Orthorhombic Ta3Mn2Co5B5 from first principles

The starting structure is that of TaCoB (Pmmn), with the Ta on one of its sites replaced by Mn.

VASP relaxed the atoms and the lattice in PBE, with PBE PAW potentials (B, Mn_pv, Co, Ta_pv), a 520 eV cutoff, Gaussian smearing of 0.1 eV and 8×2×5 k-points along the computed cell's own vectors. The spins are collinear and spin–orbit coupling is left out, so no moment has an orbital part. An atom's moment is the part within a sphere round it, so the atoms' moments needn't add up to the cell's. In a test, such moments on V to Ni lay typically 0.2 to 0.4 μB from measured ordered moments. In a test, a search of spin orders like the one below ended with antiparallel spins for three in four known antiferromagnets, and with parallel ones for seven in eight ferromagnets.

Computing times, on virtual CPUs of a shared server
Method | k-points | Work | Runs | Total CPU time
PBE (VASP) | 8×2×5 | 1 cell of 30 atoms, relaxed | 4 | 8.4 h
A total includes any relaxation, mostly from another method's geometry, and further runs for band edges, spin states, other properties or references, whose cells and meshes can differ.

The PBE formation energy is against the pure elements, each relaxed by the same method, and has no fitted corrections. In a test on known compounds, such values lay typically 0.05 eV per atom from measured enthalpies, and over 0.18 in one case of ten. It doesn't show whether the crystal is stable against other compounds.

Property | Method and value
Net spin moment of the 30-atom cell | PBE gives 6.98 μB
Formation energy | PBE gives −0.458 eV/atom
Volume | PBE gives 10.20 Å³ per atom

In PBE the state given has parallel spins, and no gap or one of under 0.1 eV. Its spins started with sizes of 4 μB on Mn and 2.5 μB on Co. The crystal was first relaxed from a start with parallel spins, and two other patterns of signs were then tried at that geometry. The first state is the one given. The nearest other had antiparallel spins that cancel, and lay 11 meV per atom of Mn above it. An order that wasn't tried may lie lower. The relaxation kept the symmetry of the atoms and their starting spins. Any distortions of under 0.02 Å were then averaged out.

The crystal is orthorhombic (Pmmn). Its 30-atom cell in JSON:
{"lattice_angstrom": [[3.2422, 0.0, 0.0], [0.0, 16.4852, 0.0], [0.0, 0.0, 5.7244]], "species": ["B", "B", "B", "B", "B", "B", "B", "B", "B", "B", "Mn", "Mn", "Mn", "Mn", "Co", "Co", "Co", "Co", "Co", "Co", "Co", "Co", "Co", "Co", "Ta", "Ta", "Ta", "Ta", "Ta", "Ta"], "fractional": [[0.0, 0.2022, 0.741], [0.0, 0.7978, 0.741], [0.5, 0.2978, 0.259], [0.5, 0.7022, 0.259], [0.0, 0.1075, 0.2951], [0.0, 0.8925, 0.2951], [0.5, 0.3925, 0.7049], [0.5, 0.6075, 0.7049], [0.0, 0.5, 0.2227], [0.5, 0.0, 0.7773], [0.0, 0.3184, 0.5272], [0.0, 0.6816, 0.5272], [0.5, 0.1816, 0.4728], [0.5, 0.8184, 0.4728], [0.0, 0.2288, 0.1596], [0.0, 0.7712, 0.1596], [0.5, 0.2712, 0.8404], [0.5, 0.7288, 0.8404], [0.0, 0.0753, 0.6541], [0.0, 0.9247, 0.6541], [0.5, 0.4247, 0.3459], [0.5, 0.5753, 0.3459], [0.0, 0.0, 0.0198], [0.5, 0.5, 0.9802], [0.0, 0.3723, 0.0142], [0.0, 0.6277, 0.0142], [0.5, 0.1277, 0.9858], [0.5, 0.8723, 0.9858], [0.0, 0.5, 0.6329], [0.5, 0.0, 0.3671]]}

Spin moments in μB, in the same order of atoms:
PBE: −0.06 −0.06 −0.06 −0.06 −0.04 −0.04 −0.04 −0.04 0.00 0.00 1.71 1.71 1.71 1.71 −0.10 −0.10 −0.10 −0.10 0.16 0.16 0.16 0.16 0.31 0.31 −0.04 −0.04 −0.04 −0.04 −0.02 −0.02